Crystal record: InCu2Sn4 (R-3m)

This crystal was derived from AuCu2Sn4 (R-3m) by replacing Au by In.

Method
The geometry is from r2SCAN (VASP, 500 eV cutoff) under symmetry constraints. Values from PBEsol (VASP) and the machine-learned potential PET-OMat-S follow a separate relaxation.

Computing times, on virtual CPUs of a shared Intel Xeon server
Method | k-points | One run
r2SCAN (VASP) | 9×9×9 | not given
r2SCAN (GPAW) | 9×9×9 | 60 min on 8 CPUs
PBEsol (VASP) | 9×9×9 | not given
PET-OMat-S | n/a | under 1 s on 1 CPU
One run is the wall time to compute the 7-atom cell from scratch, at fixed geometry with those k-points, plus any analysis of its bands, orbitals and charges, which differs between methods.

The density of states is a broadened average over interpolated bands, and can be 20% or more from the value at the Fermi level itself.

Structure
data_InCu2Sn4
_symmetry_space_group_name_H-M 'R-3m'
_symmetry_Int_Tables_number 166
_cell_length_a 4.47
_cell_length_b 4.47
_cell_length_c 27.896
_cell_angle_alpha 90
_cell_angle_beta 90
_cell_angle_gamma 120
loop_
_atom_site_label
_atom_site_fract_x
_atom_site_fract_y
_atom_site_fract_z
Cu1 0 0 0.1
Sn1 0 0 0.2015
Sn2 0 0 0.3957
In1 0 0 0

Properties
Formation energy (eV/atom): r2SCAN gives 0.067, PBEsol gives −0.007, PET-OMat-S gives 0.013
Volume per atom (Å³): r2SCAN gives 22.98, PBEsol gives 22.51, PET-OMat-S gives 23.72
Bulk modulus (GPa): PET-OMat-S gives 53
Density of states at E_F (states/eV per atom): r2SCAN gives 0.37, PBEsol gives 0.39

It has no band gap in r2SCAN.

Stability
At 0 K, PET-OMat-S finds no imaginary vibration in a supercell of 28 atoms. In r2SCAN it is unstable against its elements.